Relaxed structures: YClBr2

Sheets with different numbers of (001) layers were taken from layered YClBr2, stacked as in the bulk. Indices refer to the conventional cell of the ordered crystal (C2/m). Each sheet stands free in vacuum, and its atoms and in-plane lattice relaxed.

YClBr2 (C2/m), relaxed in rVV10:
{"group": "C2/m", "cell": {"a": 7.139, "b": 11.959, "c": 6.66, "beta": 110.37}, "sites": [["Br", "8j", 0.2448, 0.1695, 0.7466], ["Cl", "4i", 0.2127, 0, 0.2418], ["Y", "4g", 0, 0.1651, 0]]}

A sheet of YClBr2 (C2/m), 1 layer, relaxed in r2SCAN+D3(BJ):
8
Lattice="6.9861 -0.0154 0 -3.3288 6.1421 0 0 0 16.1639" pbc="T T F"
Br 2.994 0.877 6.474
Br -0.649 3.051 6.474
Cl 3.171 5.312 6.616
Y 5.282 1.002 8.082
Y -1.624 5.125 8.082
Cl 0.486 0.815 9.548
Br 4.306 3.076 9.69
Br 0.664 5.25 9.69

A sheet of YClBr2 (C2/m), 1 layer, relaxed in rVV10:
8
Lattice="6.9911 -0.0111 0 -3.3274 6.1485 0 0 0 16.1639" pbc="T T F"
Br 2.981 0.905 6.458
Br -0.618 3.054 6.458
Cl 3.168 5.307 6.6
Y 5.285 1.008 8.082
Y -1.621 5.13 8.082
Cl 0.496 0.831 9.564
Br 4.282 3.084 9.706
Br 0.683 5.232 9.706

A sheet of YClBr2 (C2/m), 2 layers, relaxed in r2SCAN+D3(BJ):
16
Lattice="6.9733 -0.0087 0 -3.3168 6.134 0 0 0 22.4077" pbc="T T F"
Br 2.984 0.881 6.424
Br -0.64 3.045 6.424
Cl 3.178 5.324 6.548
Y 5.273 1.005 8.029
Y -1.618 5.118 8.029
Cl 0.484 0.81 9.509
Br 4.251 3.076 9.604
Br 0.69 5.201 9.604
Br 5.191 1.051 12.804
Br -1.538 5.068 12.804
Cl 1.985 3.326 12.898
Y 4.169 3.123 14.379
Y 0.77 5.151 14.379
Cl 2.947 4.937 15.86
Br 3.109 1.091 15.984
Br -0.515 3.254 15.984

A sheet of YClBr2 (C2/m), 2 layers, relaxed in rVV10:
16
Lattice="6.976 -0.0043 0 -3.3142 6.1384 0 0 0 22.4077" pbc="T T F"
Br 2.97 0.909 6.453
Br -0.61 3.046 6.453
Cl 3.175 5.319 6.575
Y 5.275 1.01 8.074
Y -1.614 5.122 8.074
Cl 0.497 0.832 9.572
Br 4.211 3.083 9.659
Br 0.715 5.169 9.659
Br 5.238 1.055 12.749
Br -1.557 5.111 12.749
Cl 1.975 3.309 12.836
Y 4.174 3.128 14.333
Y 0.772 5.158 14.333
Cl 2.959 4.957 15.832
Br 3.082 1.096 15.955
Br -0.498 3.233 15.955

A sheet of YClBr2 (C2/m), 3 layers, relaxed in r2SCAN+D3(BJ):
24
Lattice="6.9698 -0.0062 0 -3.3129 6.1321 0 0 0 28.6514" pbc="T T F"
Br 2.982 0.886 6.402
Br -0.636 3.046 6.402
Cl 3.18 5.327 6.524
Y 5.272 1.009 8.005
Y -1.614 5.119 8.005
Cl 0.485 0.813 9.487
Br 4.247 3.08 9.577
Br 0.696 5.2 9.577
Br 5.194 1.051 12.758
Cl 1.992 3.337 12.834
Br -1.54 5.07 12.758
Y 4.165 3.124 14.326
Y 0.773 5.148 14.326
Cl 2.946 4.935 15.817
Br 3.057 1.089 15.894
Br -0.492 3.208 15.894
Br 4.243 3.072 19.074
Br 0.691 5.192 19.074
Cl 0.796 1.333 19.165
Y 2.979 1.131 20.646
Y -0.418 3.159 20.646
Cl 1.758 2.946 22.127
Br 5.269 1.254 22.25
Br -1.396 5.233 22.25

A sheet of YClBr2 (C2/m), 3 layers, relaxed in rVV10:
24
Lattice="6.9698 -0.0033 0 -3.3104 6.1335 0 0 0 28.6514" pbc="T T F"
Br 2.968 0.913 6.415
Br -0.605 3.046 6.415
Cl 3.173 5.316 6.539
Y 5.271 1.013 8.038
Y -1.61 5.121 8.038
Cl 0.499 0.835 9.537
Br 4.213 3.084 9.628
Br 0.716 5.172 9.628
Br 5.227 1.052 12.737
Br -1.554 5.1 12.737
Cl 1.982 3.319 12.816
Y 4.168 3.126 14.326
Y 0.774 5.152 14.326
Cl 2.96 4.959 15.836
Br 3.025 1.092 15.914
Br -0.474 3.181 15.914
Br 4.226 3.106 19.023
Br 0.729 5.194 19.023
Cl 0.783 1.312 19.115
Y 2.981 1.132 20.613
Y -0.418 3.161 20.613
Cl 1.768 2.962 22.113
Br 5.284 1.232 22.237
Br -1.423 5.235 22.237

A sheet of YClBr2 (C2/m), 5 layers, relaxed in r2SCAN+D3(BJ):
40
Lattice="6.9688 -0.004 0 -3.3105 6.1323 0 0 0 41.1389" pbc="T T F"
Br 2.982 0.888 6.394
Br -0.634 3.046 6.394
Cl 3.182 5.33 6.516
Y 5.272 1.012 7.997
Y -1.611 5.12 7.997
Cl 0.486 0.814 9.478
Br 4.246 3.083 9.567
Br 0.699 5.201 9.567
Br 5.198 1.054 12.735
Br -1.539 5.075 12.735
Cl 1.994 3.341 12.809
Y 4.167 3.128 14.3
Y 0.776 5.152 14.3
Cl 2.949 4.94 15.792
Br 3.053 1.094 15.863
Br -0.486 3.206 15.863
Br 4.239 3.082 19.008
Br 0.701 5.194 19.008
Cl 0.804 1.347 19.078
Y 2.977 1.135 20.569
Y -0.414 3.159 20.569
Br 5.293 1.208 22.131
Cl 1.759 2.947 22.061
Br -1.448 5.233 22.131
Br 3.05 1.088 25.276
Br -0.489 3.201 25.276
Cl 3.273 5.482 25.347
Y 5.365 1.162 26.839
Y -1.523 5.274 26.839
Cl 0.569 0.953 28.33
Br 4.335 3.236 28.404
Br 0.792 5.351 28.404
Br 5.286 1.207 31.571
Br -1.446 5.226 31.571
Cl 2.077 3.48 31.66
Y 4.261 3.278 33.142
Y 0.864 5.306 33.142
Cl 3.04 5.092 34.623
Br 3.197 1.248 34.745
Br -0.418 3.406 34.745

A sheet of YClBr2 (C2/m), 5 layers, relaxed in rVV10:
40
Lattice="6.967 -0.002 0 -3.3079 6.1317 0 0 0 41.1389" pbc="T T F"
Br 2.967 0.915 6.409
Br -0.603 3.046 6.409
Cl 3.173 5.316 6.532
Y 5.27 1.015 8.032
Y -1.608 5.12 8.032
Cl 0.5 0.837 9.53
Br 4.209 3.086 9.619
Br 0.719 5.169 9.619
Br 5.23 1.055 12.717
Br -1.554 5.104 12.717
Cl 1.982 3.32 12.793
Y 4.168 3.128 14.303
Y 0.776 5.153 14.303
Cl 2.962 4.961 15.813
Br 3.021 1.095 15.889
Br -0.47 3.179 15.889
Br 4.224 3.11 18.984
Br 0.733 5.193 18.984
Cl 0.792 1.327 19.059
Y 2.978 1.135 20.569
Y -0.414 3.16 20.569
Cl 1.772 2.968 22.08
Br 5.308 1.184 22.155
Br -1.477 5.234 22.155
Br 3.034 1.116 25.25
Br -0.457 3.2 25.25
Cl 3.262 5.464 25.325
Y 5.363 1.165 26.836
Y -1.519 5.274 26.836
Cl 0.582 0.975 28.346
Br 4.301 3.239 28.421
Br 0.81 5.323 28.421
Br 5.322 1.208 31.519
Br -1.463 5.258 31.519
Cl 2.064 3.458 31.609
Y 4.262 3.279 33.107
Y 0.864 5.307 33.107
Cl 3.05 5.109 34.607
Br 3.167 1.25 34.73
Br -0.403 3.381 34.73
